Relaxed structures from a DFT study of P on O's site in Y3Al5O12 (Ia-3d)

They can include metastable forms and reference structures, such as a clean host or a free molecule. Learned potentials proposed many of the starting structures, and made any amorphous part.

A periodic cell (Al20O47PY12, charge -1), relaxed in r2SCAN:
80
Lattice="6.0052 6.0052 -6.0052 6.0052 6.0052 6.0052 6.0052 -6.0052 -6.0052" pbc="T T T"
O 11.638 0.63 -10.236
Al 10.494 0.018 -9.046
Al 9.038 2.973 -8.993
O 13.234 2.412 -8.674
O 9.365 1.217 -8.425
Al 12.03 3.016 -7.539
O 8.413 3.353 -7.199
O 7.759 -0.361 -6.632
O 11.297 1.818 -6.505
O 6.613 -4.234 -6.398
O 12.632 4.23 -6.396
Al 11.922 -0.039 -6.19
Al 8.96 -1.51 -6.043
Y 9.007 1.486 -5.996
Al 9.004 4.494 -5.995
Y 15.026 4.502 -6.01
Al 5.998 5.994 -5.968
O 6.582 1.777 -5.629
O 10.183 -0.394 -5.497
O 7.809 5.643 -5.395
O 13.798 6.384 -5.408
O 8.392 -2.631 -4.807
O 14.598 2.741 -4.795
O 9.571 3.372 -4.773
Y 6.011 -3.002 -4.531
Al 5.988 2.985 -4.493
Y 11.851 3.201 -4.527
P 12.652 0.792 -4.282
O 6.394 -0.599 -4.235
O 11.638 5.492 -4.208
O 8.646 1.207 -3.614
O 15.365 4.82 -3.591
O 9.38 7.234 -3.616
O 7.219 3.588 -3.379
O 13.214 8.415 -3.367
O 4.805 2.371 -3.347
Al 9.005 -2.999 -3.002
Y 4.543 -0.014 -3.018
Al 7.527 -0.012 -3.015
Y 10.536 0.023 -2.951
Al 3.005 3.001 -3.001
Al 8.988 3.002 -2.978
Y 7.518 5.997 -3.039
Al 10.492 6.034 -2.978
Y 13.51 6.01 -2.998
O 4.833 -2.401 -2.673
O 10.721 2.455 -2.579
O 13.215 3.627 -2.649
O 8.637 -1.227 -2.4
O 9.381 4.788 -2.426
O 2.772 1.159 -2.22
O 5.616 5.356 -1.876
O 6.393 0.593 -1.796
O 11.627 6.614 -1.773
Y 6.008 2.966 -1.52
Al 12.009 2.989 -1.523
Y 11.971 8.982 -1.485
O 8.376 2.631 -1.212
O 3.594 3.377 -1.228
O 9.595 8.622 -1.221
O 7.832 6.356 -0.838
O 4.253 -0.42 -0.567
O 10.233 0.379 -0.592
O 11.409 4.212 -0.373
Al 6.023 0.019 -0.011
Y 3.051 1.506 0.026
Al 9.007 1.507 -0.009
Y 8.951 4.519 0.02
Al 11.984 5.997 -0.008
Al 8.923 7.49 0.022
O 6.609 4.168 0.281
O 5.4 1.792 0.357
O 11.381 10.218 0.424
O 10.18 6.351 0.609
O 9.606 2.629 1.206
Al 6.009 3.025 1.49
O 8.729 4.713 2.516
O 4.786 3.606 2.624
Al 7.657 5.857 3.319
O 6.379 5.278 4.363

A periodic cell (Al20O47PY12, charge +1), relaxed in r2SCAN:
80
Lattice="6.0052 6.0052 -6.0052 6.0052 6.0052 6.0052 6.0052 -6.0052 -6.0052" pbc="T T T"
O 11.618 0.597 -10.253
Al 10.472 -0.043 -9.081
Al 9.049 2.96 -9.009
O 13.252 2.424 -8.659
O 9.364 1.174 -8.448
Al 12.045 3.03 -7.532
O 8.406 3.369 -7.221
O 7.812 -0.358 -6.605
O 11.318 1.853 -6.457
O 6.603 -4.243 -6.4
O 12.67 4.234 -6.371
Al 11.985 0.01 -6.198
Al 9.029 -1.471 -5.971
Al 6.014 -0.021 -6.007
Y 8.997 1.504 -6.011
Al 8.992 4.507 -6.009
Y 15.019 4.535 -6.015
Al 17.998 6.003 -5.99
O 6.592 1.779 -5.627
O 10.274 -0.333 -5.383
O 7.795 5.654 -5.432
O 13.803 6.381 -5.395
O 8.421 -2.611 -4.779
O 9.517 3.385 -4.769
O 14.159 2.211 -4.725
Y 6.017 -3.007 -4.531
Al 5.973 2.991 -4.506
Y 11.723 3.279 -4.522
P 12.914 1.008 -4.306
O 6.404 -0.607 -4.227
O 11.627 5.505 -4.207
O 15.333 4.712 -3.665
O 8.643 1.215 -3.614
O 9.376 7.244 -3.578
O 4.725 2.397 -3.404
O 7.185 3.59 -3.368
O 13.227 8.409 -3.374
Y 7.502 5.982 -3.069
Al 9.01 -2.978 -3.003
Y 4.565 -0.026 -3.021
Al 7.527 0.002 -3.011
Y 10.514 0.048 -2.976
Al 8.954 2.998 -2.969
Al 10.49 6.036 -2.963
Y 13.496 6.009 -2.989
Al 2.987 2.976 -2.881
O 4.834 -2.408 -2.666
O 13.208 3.608 -2.664
O 10.711 2.427 -2.594
O 8.677 -1.187 -2.39
O 9.38 4.78 -2.426
O 2.796 1.176 -2.178
O 5.594 5.372 -1.864
O 6.388 0.61 -1.8
O 11.634 6.617 -1.763
Y 5.985 3 -1.51
Al 12.003 2.977 -1.523
Y 12.006 8.986 -1.495
O 8.356 2.634 -1.203
O 3.619 3.413 -1.183
O 9.594 8.67 -1.158
O 7.825 6.333 -0.839
O 4.267 -0.43 -0.557
O 10.198 0.358 -0.615
O 11.427 4.209 -0.381
Al 9.014 7.405 -0.114
Al 6.032 0.044 -0.015
Al 8.997 1.509 -0.006
Y 8.982 4.482 0.014
Y 3.071 1.516 0.073
O 6.596 4.234 0.332
O 5.411 1.808 0.358
O 11.38 10.222 0.388
O 10.209 6.332 0.588
O 9.621 2.626 1.199
Al 6.017 3.028 1.499
O 8.736 4.723 2.507
O 4.796 3.616 2.641
Al 7.718 5.856 3.369
O 6.34 5.324 4.272

A periodic cell (Al20O47PY12, charge +3), relaxed in r2SCAN:
80
Lattice="6.0052 6.0052 -6.0052 6.0052 6.0052 6.0052 6.0052 -6.0052 -6.0052" pbc="T T T"
O 11.608 0.615 -10.249
Al 10.494 -0.088 -9.061
Al 9.053 2.803 -8.965
Al 14.98 3.019 -8.982
O 13.194 2.417 -8.671
O 9.387 1.111 -8.405
Al 11.998 3.013 -7.53
O 8.433 3.39 -7.294
O 7.802 -0.377 -6.592
O 11.414 1.803 -6.363
O 12.676 4.202 -6.381
Al 9.001 4.522 -6.06
Al 6.025 -0.002 -6.011
Y 8.985 1.501 -5.992
Y 14.999 4.543 -6.021
Al 9.025 -1.458 -5.933
Al 17.866 5.907 -5.906
O 6.627 1.79 -5.651
O 7.784 5.718 -5.554
O 10.279 -0.321 -5.359
O 13.789 6.368 -5.363
O 8.385 -2.628 -4.771
O 9.547 3.387 -4.819
Y 6.007 -2.987 -4.531
Al 5.98 2.952 -4.498
Y 11.817 3.201 -4.548
O 6.345 -0.623 -4.218
O 11.63 5.409 -4.218
O 8.62 1.193 -3.64
O 15.34 4.691 -3.647
O 9.375 7.224 -3.532
O 4.737 2.381 -3.381
O 7.205 3.594 -3.398
O 13.274 8.447 -3.367
Y 7.512 5.965 -3.073
Y 10.461 -0.056 -3.02
Y 4.457 0.022 -3.017
Al 7.481 -0.003 -3.019
Al 8.966 2.967 -3.036
Al 10.514 6.002 -2.979
Y 13.489 5.982 -2.992
Al 3.072 3.042 -2.782
O 4.733 -2.391 -2.671
O 10.782 2.347 -2.718
O 13.237 3.567 -2.675
O 8.642 -1.196 -2.4
O 9.41 4.738 -2.446
O 2.868 1.314 -2.026
O 5.637 5.364 -1.866
O 6.36 0.605 -1.803
O 11.661 6.611 -1.799
Al 11.939 3.055 -1.583
Y 6.049 2.969 -1.511
Y 12.018 9.003 -1.507
O 8.412 2.602 -1.243
O 9.569 8.693 -1.17
O 3.717 3.468 -1.112
O 7.832 6.31 -0.817
O 4.291 -0.422 -0.567
O 10.157 0.361 -0.555
O 12.575 1.708 -0.6
O 11.41 4.194 -0.392
Al 5.989 5.968 -0.171
Al 9.042 7.4 -0.153
Y 9.036 4.485 -0.12
Al 6.045 0.004 -0.025
Al 8.962 1.519 0.03
Y 3.282 1.554 0.205
O 6.613 4.213 0.303
O 5.487 1.781 0.402
O 11.334 10.184 0.434
O 10.271 6.358 0.513
O 9.554 2.699 1.237
O 8.118 7.983 1.322
Al 6.061 3.046 1.505
P 7.28 6.583 1.845
O 8.365 5.41 2.057
O 4.786 3.594 2.616
Al 7.285 6.666 4.108
O 6.225 5.316 4.325

A periodic cell (Al20O47PY12, atomic moments summing to 0.7 μB), relaxed in r2SCAN:
80
Lattice="6.0052 6.0052 -6.0052 6.0052 6.0052 6.0052 6.0052 -6.0052 -6.0052" pbc="T T T"
Al 11.997 -0.011 -11.979
O 11.638 0.62 -10.243
Al 10.489 -0.005 -9.066
Al 9.046 2.97 -9.006
O 13.248 2.419 -8.669
O 9.37 1.202 -8.435
Al 12.038 3.022 -7.54
O 8.417 3.37 -7.214
O 7.792 -0.356 -6.624
O 11.316 1.834 -6.479
O 6.611 -4.24 -6.402
O 12.638 4.239 -6.393
Al 11.955 -0.019 -6.204
Al 9 -1.492 -6.023
Y 9.008 1.496 -6.006
Al 9.003 4.503 -5.997
Y 15.012 4.485 -5.986
O 6.6 1.78 -5.63
O 10.23 -0.364 -5.448
O 7.804 5.649 -5.409
O 13.8 6.377 -5.403
O 8.412 -2.618 -4.801
O 14.454 2.593 -4.788
O 9.559 3.38 -4.77
Y 6.018 -3.004 -4.536
Al 5.994 2.988 -4.498
Y 11.809 3.24 -4.526
O 6.401 -0.603 -4.235
P 12.662 0.842 -4.244
O 11.634 5.496 -4.212
O 8.648 1.209 -3.612
O 15.359 4.781 -3.63
O 9.384 7.242 -3.607
O 4.785 2.381 -3.372
O 7.213 3.594 -3.374
O 13.223 8.416 -3.375
Al 9.016 -2.987 -3.013
Y 4.553 -0.011 -3.028
Al 7.524 -0.004 -3.014
Al 2.992 2.985 -2.99
Al 8.977 3.002 -2.973
Y 7.52 6.002 -3.048
Al 10.496 6.039 -2.975
Y 13.511 6.012 -2.993
Y 10.506 0.021 -2.937
O 4.835 -2.403 -2.676
O 13.207 3.627 -2.66
O 10.717 2.443 -2.584
O 8.653 -1.208 -2.394
O 9.382 4.793 -2.418
O 2.774 1.167 -2.222
O 5.617 5.369 -1.878
O 6.39 0.606 -1.801
O 11.638 6.615 -1.773
Y 5.994 2.984 -1.523
Al 12.01 2.984 -1.524
Y 11.991 8.981 -1.491
O 8.372 2.629 -1.208
O 3.601 3.392 -1.226
O 9.622 8.646 -1.223
O 7.829 6.371 -0.793
O 4.256 -0.416 -0.568
O 10.216 0.358 -0.602
O 11.422 4.212 -0.378
Al 6.026 0.035 -0.018
Y 3.058 1.515 0.034
Al 9.005 1.5 -0.008
Y 8.978 4.504 0.008
Al 12.011 5.992 -0.009
Al 9.001 7.48 -0.044
O 6.61 4.203 0.294
O 5.408 1.803 0.352
O 11.38 10.214 0.411
O 10.208 6.348 0.592
O 9.616 2.626 1.199
Al 6.018 3.031 1.486
O 8.733 4.722 2.496
O 4.798 3.626 2.622
Al 7.69 5.838 3.357
O 6.359 5.29 4.331

A periodic cell (Al20O47PY12, charge +2, atomic moments summing to 0.6 μB), relaxed in r2SCAN:
80
Lattice="6.0052 6.0052 -6.0052 6.0052 6.0052 6.0052 6.0052 -6.0052 -6.0052" pbc="T T T"
O 11.618 0.602 -10.256
Al 10.464 -0.031 -9.092
Al 9.05 2.968 -9.013
O 13.248 2.403 -8.649
O 9.361 1.184 -8.443
Al 12.042 3.028 -7.533
O 8.402 3.402 -7.23
O 7.809 -0.362 -6.62
O 6.611 -4.244 -6.403
O 11.315 1.852 -6.442
O 12.677 4.228 -6.37
Al 11.911 0.022 -6.232
Al 9.019 -1.466 -5.965
Al 6.024 -0.024 -6.016
Y 8.963 1.516 -6.018
Al 8.997 4.517 -6.003
Y 15.023 4.546 -6.009
Al 17.994 6.013 -5.992
O 6.597 1.787 -5.632
O 10.257 -0.311 -5.38
O 7.795 5.66 -5.432
O 13.802 6.383 -5.389
O 8.419 -2.606 -4.771
O 9.517 3.387 -4.769
Y 11.709 3.305 -4.551
Y 6.023 -3.01 -4.533
Al 5.981 3.001 -4.506
O 6.405 -0.608 -4.235
O 11.622 5.491 -4.214
O 15.328 4.714 -3.66
O 8.642 1.214 -3.615
O 9.374 7.237 -3.567
O 4.735 2.408 -3.395
O 7.193 3.598 -3.366
O 13.229 8.423 -3.375
Y 7.5 5.982 -3.075
Al 9 -2.984 -3.002
Y 4.578 -0.019 -3.027
Al 7.518 0.007 -3.014
Y 10.474 -0.01 -2.975
Al 8.957 2.986 -2.977
Al 10.494 6.032 -2.964
Y 13.495 6.023 -2.999
Al 3.02 2.999 -2.848
O 4.832 -2.4 -2.664
O 10.771 2.369 -2.657
O 13.214 3.554 -2.704
O 8.658 -1.191 -2.389
O 9.386 4.775 -2.413
O 2.806 1.188 -2.163
O 5.59 5.376 -1.88
O 6.389 0.617 -1.8
O 11.636 6.625 -1.77
Y 6.001 3.008 -1.507
Al 12.013 2.965 -1.531
Y 12.008 8.991 -1.497
O 8.378 2.634 -1.206
O 3.637 3.425 -1.165
O 9.602 8.684 -1.17
O 7.791 6.346 -0.74
O 4.274 -0.423 -0.551
O 10.195 0.358 -0.618
O 11.43 4.201 -0.402
Al 9.066 7.404 -0.149
Al 6.037 0.055 -0.02
Al 8.999 1.506 0
Y 9.011 4.468 0.002
Y 3.082 1.525 0.092
O 5.428 1.823 0.363
O 6.579 4.299 0.369
O 11.384 10.229 0.382
O 10.23 6.328 0.572
O 9.623 2.63 1.201
O 8.184 8.176 1.272
Al 6.016 3.048 1.505
P 7.035 7.003 1.678
O 8.733 4.744 2.483
O 4.785 3.626 2.641
Al 7.758 5.839 3.432
O 6.325 5.353 4.251

A periodic cell (Al20O47PY12, charge +5), relaxed in r2SCAN:
80
Lattice="6.0052 6.0052 -6.0052 6.0052 6.0052 6.0052 6.0052 -6.0052 -6.0052" pbc="T T T"
Al 11.853 0.107 -11.818
O 11.672 0.586 -10.12
Al 10.48 -0.046 -8.985
Al 9.075 2.879 -9.036
Al 14.943 3.009 -8.995
O 13.192 2.408 -8.623
O 9.407 1.21 -8.343
Al 11.976 3.084 -7.532
O 8.445 3.702 -7.37
O 7.819 -0.323 -6.612
O 12.599 4.274 -6.4
O 6.528 -4.25 -6.343
O 11.415 1.867 -6.339
Al 11.879 0.146 -6.214
Al 9.021 -1.451 -5.992
Al 6.041 0.009 -6.032
Y 8.951 1.525 -5.996
Y 14.953 4.498 -5.986
Al 9.134 4.522 -5.893
O 7.718 5.65 -5.939
O 6.631 1.837 -5.671
O 10.277 -0.287 -5.371
O 13.783 6.395 -5.407
O 8.384 -2.57 -4.779
O 9.605 3.351 -4.765
O 14.33 2.578 -4.746
Al 6.007 3.081 -4.565
Y 6.044 -2.938 -4.513
Y 12.005 3.168 -4.491
O 6.372 -0.583 -4.261
O 11.631 5.431 -4.25
O 9.31 7.165 -3.664
O 8.578 1.236 -3.626
O 15.367 4.778 -3.63
O 4.785 2.446 -3.424
O 7.216 3.708 -3.438
O 13.247 8.387 -3.296
Y 4.557 0.15 -3.141
Al 7.461 0.009 -3.019
Y 10.331 0.037 -2.955
Al 8.968 2.996 -3.021
Al 14.973 2.99 -2.978
Al 10.502 6.011 -3.033
Y 13.512 5.981 -2.989
Y 7.514 6.046 -2.886
O 4.75 -2.34 -2.69
O 10.816 2.318 -2.686
O 13.223 3.605 -2.618
O 8.595 -1.186 -2.378
O 9.396 4.774 -2.432
O 2.666 1.136 -2.224
Al 2.034 -0.475 -1.765
O 6.331 0.655 -1.834
O 5.608 5.337 -1.759
O 11.619 6.606 -1.803
Y 5.978 2.975 -1.585
Al 12.016 2.943 -1.522
Y 11.839 8.87 -1.505
O 8.352 2.668 -1.233
O 3.63 3.418 -1.206
O 9.53 8.612 -1.204
O 4.212 -0.328 -0.599
O 10.213 0.379 -0.622
O 7.744 6.292 -0.572
O 11.451 4.22 -0.421
Y 9.254 4.48 -0.19
Al 6.023 0.04 -0.045
Al 8.963 1.52 -0.015
Al 8.95 7.493 0.026
Y 3.064 1.625 0.056
O 5.441 1.848 0.323
O 11.424 10.29 0.25
O 10.234 6.395 0.562
O 6.649 4.368 0.852
O 9.59 2.671 1.189
Al 5.951 2.864 1.617
P 7.083 5.527 1.913
O 8.539 4.986 2.296
O 4.693 3.508 2.647
O 6.462 5.275 3.419

A periodic cell (Al20O47PY12, charge +4, atomic moments summing to 0.6 μB), relaxed in r2SCAN:
80
Lattice="6.0052 6.0052 -6.0052 6.0052 6.0052 6.0052 6.0052 -6.0052 -6.0052" pbc="T T T"
O 11.621 0.586 -10.249
Al 10.479 -0.105 -9.076
Al 9.065 2.793 -8.971
O 13.197 2.393 -8.67
O 9.395 1.103 -8.408
Al 12.005 2.993 -7.525
O 8.444 3.392 -7.31
O 7.8 -0.371 -6.596
O 12.677 4.191 -6.381
O 11.441 1.779 -6.332
Al 11.94 -0.055 -6.224
Al 9.058 4.516 -6.104
Al 6.023 -0.006 -6.02
Y 8.958 1.508 -5.992
Y 14.965 4.538 -6.039
Al 9.016 -1.453 -5.937
Al 17.741 5.913 -5.907
O 7.811 5.768 -5.812
O 6.614 1.795 -5.656
O 10.275 -0.313 -5.362
O 13.784 6.364 -5.35
O 8.38 -2.624 -4.775
O 9.549 3.418 -4.827
Y 6.014 -2.984 -4.539
Al 5.971 2.962 -4.505
Y 11.813 3.213 -4.541
O 6.348 -0.623 -4.224
O 11.62 5.418 -4.227
O 8.613 1.211 -3.654
O 15.329 4.676 -3.659
O 9.361 7.211 -3.554
O 4.742 2.38 -3.367
O 7.207 3.63 -3.428
O 13.282 8.454 -3.368
Al 8.97 -2.982 -2.983
Y 4.51 0.029 -3.003
Al 7.49 0.001 -3.032
Y 10.457 -0.043 -3.031
Al 8.961 2.98 -3.045
Y 7.503 5.99 -3.033
Al 10.512 6.003 -2.982
Y 13.488 5.981 -2.991
Al 3.062 3.044 -2.776
O 4.744 -2.402 -2.663
O 10.777 2.347 -2.732
O 13.229 3.557 -2.683
O 8.64 -1.197 -2.412
O 9.391 4.758 -2.436
O 2.815 1.313 -2.048
O 5.625 5.347 -1.886
O 6.386 0.613 -1.805
O 11.654 6.618 -1.803
Al 11.942 3.025 -1.585
Y 6.067 2.987 -1.523
Y 12.004 8.994 -1.518
O 8.395 2.621 -1.247
O 9.551 8.681 -1.175
O 3.721 3.464 -1.107
O 7.787 6.318 -0.746
O 4.324 -0.393 -0.592
O 10.102 0.364 -0.57
O 12.511 1.7 -0.557
O 11.414 4.193 -0.407
Al 9.053 7.392 -0.15
Y 9.061 4.481 -0.129
Al 6.069 0.008 -0.028
Al 8.929 1.53 0.03
Y 3.37 1.607 0.23
O 6.601 4.269 0.334
O 5.538 1.802 0.39
O 11.315 10.184 0.416
O 10.267 6.345 0.516
O 9.554 2.702 1.229
O 8.157 7.948 1.369
Al 6.072 3.066 1.513
P 7.387 6.587 1.922
O 8.386 5.404 2.11
O 4.771 3.574 2.604
O 6.158 5.324 4.274
Al 7.409 6.488 4.473

A periodic cell (Al20O47PY12, charge +5), relaxed in r2SCAN:
80
Lattice="6.0052 6.0052 -6.0052 6.0052 6.0052 6.0052 6.0052 -6.0052 -6.0052" pbc="T T T"
O 11.636 0.586 -10.249
Al 10.465 -0.044 -9.097
Al 9.076 2.814 -9.015
Al 9.044 -2.847 -8.883
O 13.195 2.398 -8.651
O 9.37 1.156 -8.383
Al 12 3 -7.516
O 8.47 3.664 -7.368
O 7.795 -0.357 -6.637
O 6.572 -4.235 -6.355
O 12.615 4.226 -6.375
O 11.451 1.771 -6.31
Al 11.908 -0.066 -6.24
Y 14.988 4.591 -6.071
Al 8.995 -1.463 -5.977
Y 8.945 1.482 -5.979
Al 9.214 4.531 -5.918
O 7.824 5.626 -5.802
O 6.603 1.811 -5.669
O 10.251 -0.32 -5.391
O 13.76 6.407 -5.369
O 8.372 -2.577 -4.768
O 9.608 3.337 -4.787
Y 6.01 -2.982 -4.538
Al 5.963 3.01 -4.517
Y 11.861 3.179 -4.501
O 11.54 5.418 -4.284
O 6.387 -0.595 -4.241
O 8.638 1.215 -3.654
O 15.306 4.762 -3.693
O 9.298 7.202 -3.62
O 4.702 2.399 -3.358
O 7.201 3.618 -3.415
O 13.252 8.496 -3.322
Y 4.631 0.055 -3.101
Al 8.945 -2.972 -3.007
Al 7.528 0.009 -3.027
Y 10.496 -0.018 -3.029
Al 8.967 2.965 -3.003
Y 7.46 5.994 -3
Al 10.461 6.012 -3.018
Y 13.443 6.031 -3.026
O 4.74 -2.389 -2.658
O 10.806 2.344 -2.676
O 13.226 3.581 -2.696
O 8.655 -1.186 -2.391
O 9.349 4.772 -2.439
O 2.332 1.142 -2.288
O 5.562 5.333 -1.884
O 6.391 0.631 -1.825
O 11.599 6.62 -1.825
Al 1.881 -0.65 -1.713
Y 6.029 2.985 -1.502
Al 12.011 2.96 -1.519
Y 11.838 8.942 -1.5
O 8.369 2.633 -1.242
O 3.587 3.374 -1.169
O 9.52 8.665 -1.175
O 4.214 -0.289 -0.723
O 10.138 0.406 -0.6
O 7.739 6.326 -0.648
O 11.411 4.207 -0.422
Y 9.047 4.477 -0.133
Al 9.036 7.392 -0.129
Al 11.86 0.036 0.005
Al 6.026 0.063 -0.041
Al 8.943 1.541 0.012
Al 12.024 5.978 -0.049
Y 3.062 1.594 0.152
O 5.422 1.817 0.38
O 6.564 4.295 0.374
O 11.321 10.229 0.378
O 10.25 6.33 0.543
O 9.539 2.713 1.221
O 8.306 8.028 1.429
Al 6.015 3.053 1.515
O 8.358 5.357 2.316
P 7.606 6.801 2.285
O 4.731 3.568 2.619
O 6.186 5.324 4.224

A periodic cell (Al20O47PY12, charge +5), relaxed in r2SCAN:
80
Lattice="6.0052 6.0052 -6.0052 6.0052 6.0052 6.0052 6.0052 -6.0052 -6.0052" pbc="T T T"
O 11.612 0.638 -10.251
Al 10.469 0.099 -9.062
Al 9.329 -2.679 -8.922
O 13.224 2.372 -8.647
O 9.376 1.307 -8.374
Al 12.051 2.991 -7.506
O 8.357 3.703 -7.34
O 7.809 -0.377 -6.708
O 6.593 -4.264 -6.39
O 12.638 4.228 -6.357
O 11.435 1.794 -6.297
Al 11.921 -0.049 -6.243
Y 14.975 4.579 -6.068
Al 9.003 -1.464 -5.983
Y 8.949 1.502 -6.018
Al 17.94 6.013 -5.98
Al 9.002 4.591 -5.941
O 6.642 1.809 -5.671
O 10.247 -0.306 -5.393
O 7.751 5.677 -5.428
O 13.764 6.425 -5.409
O 8.389 -2.594 -4.784
O 9.487 3.378 -4.818
Y 11.63 3.284 -4.601
Y 6.041 -2.999 -4.52
Al 6.03 3.011 -4.516
O 6.404 -0.597 -4.268
O 11.623 5.442 -4.195
O 8.627 1.219 -3.637
O 15.267 4.906 -3.641
O 9.348 7.231 -3.597
P 13.496 1.575 -3.471
O 4.793 2.423 -3.35
O 7.205 3.615 -3.367
O 13.22 8.52 -3.34
Al 3.125 -3.028 -3.114
Y 4.599 -0.03 -3.109
Y 7.472 5.987 -3.052
Y 13.464 6.286 -3.076
Al 8.952 -2.988 -3.003
Al 7.51 0.01 -3.027
Y 10.451 -0.039 -3.011
Al 8.928 2.985 -2.985
Al 10.467 6.025 -2.973
O 10.753 2.383 -2.7
O 13.303 3.047 -2.733
O 4.832 -2.391 -2.632
O 8.625 -1.197 -2.386
O 2.452 0.903 -2.402
O 9.36 4.781 -2.419
O 5.548 5.369 -1.888
O 6.365 0.613 -1.821
O 11.619 6.655 -1.804
Al 11.896 2.89 -1.473
Y 6.076 2.967 -1.473
Y 11.807 8.955 -1.464
O 8.373 2.642 -1.22
O 3.598 3.372 -1.182
O 9.517 8.662 -1.158
O 4.212 -0.328 -0.593
O 10.177 0.366 -0.643
O 7.723 6.361 -0.58
O 11.443 4.214 -0.451
Al 12.038 5.981 -0.053
Al 9.027 7.403 -0.079
Al 6.009 0.067 -0.045
Al 8.993 1.511 -0.03
Y 9.007 4.483 -0.024
Y 3.039 1.54 0.138
O 5.412 1.817 0.392
O 6.542 4.306 0.39
O 11.327 10.219 0.407
O 10.26 6.347 0.554
O 9.662 2.604 1.165
O 8.452 8.283 1.445
Al 5.967 3.068 1.515
O 8.731 4.73 2.298
O 4.72 3.606 2.638
Al 7.819 5.129 3.698
O 6.218 5.332 4.206

A periodic cell (Al20O47PY12, charge +4, atomic moments summing to 0.6 μB), relaxed in r2SCAN:
80
Lattice="6.0052 6.0052 -6.0052 6.0052 6.0052 6.0052 6.0052 -6.0052 -6.0052" pbc="T T T"
O 11.635 0.645 -10.241
Al 10.481 0.063 -9.067
Al 9.08 -2.737 -8.897
O 13.242 2.396 -8.619
O 9.37 1.249 -8.36
Al 12.051 2.993 -7.474
O 8.358 3.647 -7.233
O 7.818 -0.327 -6.617
O 6.645 -4.221 -6.386
O 12.608 4.265 -6.359
Al 11.944 -0.047 -6.226
O 11.494 1.791 -6.244
Al 9.014 -1.444 -5.961
Al 6.03 -0.015 -6.019
Y 8.97 1.525 -5.974
Y 14.996 4.577 -6.04
Al 9.06 4.582 -5.87
O 6.604 1.808 -5.627
O 10.276 -0.304 -5.377
O 7.782 5.686 -5.435
O 13.78 6.416 -5.399
O 8.399 -2.562 -4.751
O 9.582 3.385 -4.763
O 14.296 2.323 -4.681
Y 6.033 -2.985 -4.506
Al 5.97 3.022 -4.494
Y 11.798 3.287 -4.476
O 11.566 5.494 -4.254
O 6.397 -0.587 -4.225
O 15.33 4.866 -3.671
O 8.654 1.229 -3.618
O 9.346 7.248 -3.587
O 4.686 2.445 -3.357
O 7.197 3.605 -3.373
O 13.233 8.463 -3.325
Al 3.104 -3.077 -3.083
Y 4.6 0.024 -3.103
Al 8.974 -2.962 -2.991
Al 7.525 0.027 -3.007
Y 10.496 0 -2.984
Al 8.969 2.995 -2.964
Y 7.486 5.988 -3.033
Al 10.472 6.04 -2.975
Y 13.46 6.115 -3.02
O 13.249 3.618 -2.67
O 4.82 -2.442 -2.603
O 10.796 2.391 -2.634
O 8.653 -1.171 -2.368
O 9.369 4.794 -2.408
O 5.568 5.375 -1.874
O 6.369 0.642 -1.814
O 11.616 6.631 -1.778
Y 6.027 2.998 -1.495
Al 12.028 2.996 -1.5
Y 11.871 8.946 -1.466
O 8.372 2.651 -1.209
O 3.577 3.382 -1.168
O 9.561 8.686 -1.173
O 4.131 -0.287 -0.695
O 10.195 0.373 -0.623
O 7.753 6.348 -0.648
O 11.428 4.225 -0.38
Al 9.033 7.423 -0.13
Al 11.957 0.038 0.023
Al 6.018 0.085 -0.037
Al 8.995 1.516 -0.022
Y 9.023 4.479 -0.007
Y 3.03 1.582 0.161
O 5.41 1.836 0.376
O 6.572 4.302 0.394
O 11.352 10.241 0.388
O 10.227 6.369 0.579
O 9.651 2.602 1.188
Al 6.004 3.054 1.526
P 7.489 7.133 2.141
O 8.759 4.705 2.419
O 4.757 3.617 2.647
O 8.388 7.009 3.482
Al 7.936 5.171 3.874
O 6.279 5.354 4.222

A periodic cell (Al20O47PY12, charge +2, atomic moments summing to 0.6 μB), relaxed in r2SCAN:
80
Lattice="6.0052 6.0052 -6.0052 6.0052 6.0052 6.0052 6.0052 -6.0052 -6.0052" pbc="T T T"
O 11.623 0.643 -10.235
Al 10.504 -0.032 -9.037
Al 9.021 2.855 -8.972
Al 14.987 3.005 -8.989
O 13.188 2.416 -8.679
O 9.396 1.165 -8.38
Al 11.982 3.006 -7.537
O 8.422 3.4 -7.275
O 7.79 -0.369 -6.594
O 11.452 1.777 -6.357
O 12.621 4.22 -6.418
Al 9.019 -1.472 -5.987
Al 6.005 0.009 -6.001
Y 8.997 1.504 -5.989
Al 9.004 4.518 -6.032
Y 14.976 4.485 -5.985
Al 17.855 5.883 -5.868
O 6.625 1.783 -5.651
O 7.785 5.712 -5.501
O 10.27 -0.339 -5.401
O 13.774 6.366 -5.377
O 8.387 -2.623 -4.79
O 14.4 2.589 -4.768
O 9.592 3.374 -4.82
Y 6.002 -2.984 -4.533
Al 5.999 2.942 -4.488
Y 11.989 3.134 -4.548
O 6.334 -0.625 -4.22
O 11.648 5.383 -4.216
O 8.625 1.181 -3.638
O 15.364 4.779 -3.611
O 9.388 7.22 -3.57
O 4.784 2.36 -3.362
O 7.23 3.592 -3.402
O 13.25 8.438 -3.361
Al 8.997 2.963 -3.051
Y 7.532 5.984 -3.059
Y 10.441 -0.082 -2.988
Y 4.434 0.021 -3.021
Al 7.473 -0.013 -3.02
Al 3.05 3.035 -2.953
Al 10.523 5.999 -2.995
Y 13.509 5.995 -2.987
O 4.726 -2.386 -2.674
O 10.823 2.331 -2.736
O 13.228 3.602 -2.642
O 8.621 -1.216 -2.401
O 9.414 4.743 -2.448
O 2.824 1.303 -2.098
O 5.658 5.371 -1.878
O 6.351 0.599 -1.807
O 11.653 6.597 -1.792
Al 11.933 3.079 -1.577
Y 6.04 2.945 -1.532
Y 11.986 8.991 -1.494
O 8.441 2.595 -1.258
O 3.692 3.444 -1.173
O 9.602 8.664 -1.223
O 7.838 6.365 -0.768
O 4.261 -0.397 -0.574
O 12.588 1.731 -0.596
O 10.169 0.357 -0.537
O 11.385 4.206 -0.382
Al 5.991 5.953 -0.192
Y 9.034 4.504 -0.133
Al 6.027 -0.01 -0.022
Al 8.963 1.507 0.026
Al 9.008 7.5 -0.035
Y 3.252 1.566 0.157
O 6.627 4.168 0.257
O 5.464 1.773 0.394
O 11.324 10.166 0.469
O 10.23 6.375 0.566
O 9.545 2.694 1.232
Al 6.051 3.034 1.491
P 7.082 6.199 1.933
O 8.342 5.18 2.125
O 4.788 3.604 2.601
Al 7.244 6.671 4.11
O 6.222 5.297 4.414
